Crystal record: MnRhGe (Ima2)

The starting structure is Materials Project mp-18649.

Method
VASP relaxed the atoms and the lattice in PBE, with PBE PAW potentials (Mn_pv, Ge_d, Rh_pv), a 520 eV cutoff, Gaussian smearing of 0.1 eV and 5×5×5 k-points along the computed cell's own vectors. The spins are collinear and spin–orbit coupling is left out, so no moment has an orbital part. An atom's moment is the part within a sphere round it, so the atoms' moments needn't add up to the cell's. In a test, such moments on V to Ni lay typically 0.2 to 0.4 μB from measured ordered moments. In a test, a search of spin orders like the one below ended with antiparallel spins for three in four known antiferromagnets, and with parallel ones for seven in eight ferromagnets.

Computing times, on virtual CPUs of a shared Intel Xeon server
Method | k-points | Work | Runs | Total CPU time
PBE (VASP) | 5×5×5 | 1 cell of 18 atoms, relaxed | 5 | 4.2 h
A total includes any relaxation, mostly from another method's geometry, and further runs for band edges, spin states, other properties or references, whose cells and meshes can differ.

The PBE formation energy is against the pure elements, each relaxed by the same method, and has no fitted corrections. In a test on known compounds, such values lay typically 0.05 eV per atom from measured enthalpies, and over 0.18 in one case of ten. It doesn't show whether the crystal is stable against other compounds.

Structure
The crystal is orthorhombic, Ima2 (No. 46), with a = 7.134 Å, b = 11.293 Å, c = 6.602 Å. These and the sites are of the conventional cell, and the computed one has 18 atoms.

Element | Site | Position | Spin moment in PBE (μB)
Mn | 4b | 1/4, 0.6926, 0.2964 | 3.62
Mn | 4b | 1/4, 0.2820, 0.2748 | 3.55
Mn | 4b | 1/4, 0.0087, 0.4063 | 3.58
Ge | 4b | 1/4, 0.0288, 0.0009 | −0.04
Ge | 8c | 0.5076, 0.1671, 0.4967 | −0.12
Rh | 4a | 0, 0, 0.7405 | 0.26
Rh | 8c | 0.5350, 0.1285, 0.1295 | 0.28

Results
Net spin moment of the 18-atom cell: PBE gives 23.07 μB
Formation energy: PBE gives −0.352 eV/atom
Volume: PBE gives 14.78 Å³ per atom

In PBE the state given has parallel spins, and no gap or one of under 0.1 eV. Its spins started with sizes of 4 μB on Mn. The crystal was first relaxed from a start with parallel spins, and two other patterns of signs were then tried at that geometry. The first state is the one given. The nearest other had antiparallel spins that don't cancel, with a net moment of 14.56 μB for this cell, and lay 52 meV per atom of Mn above it. An order that wasn't tried may lie lower. The relaxation kept the symmetry of the atoms and their starting spins. Any distortions of under 0.02 Å were then averaged out.

Experiment
The measured lattice constant a is 7.12 Å (Venturini et al., 1982), while PBE gives 7.134 Å. The measured lattice constant b is 11.34 Å (Venturini et al., 1982), while PBE gives 11.293 Å. The measured lattice constant c is 6.559 Å (Venturini et al., 1982), while PBE gives 6.602 Å.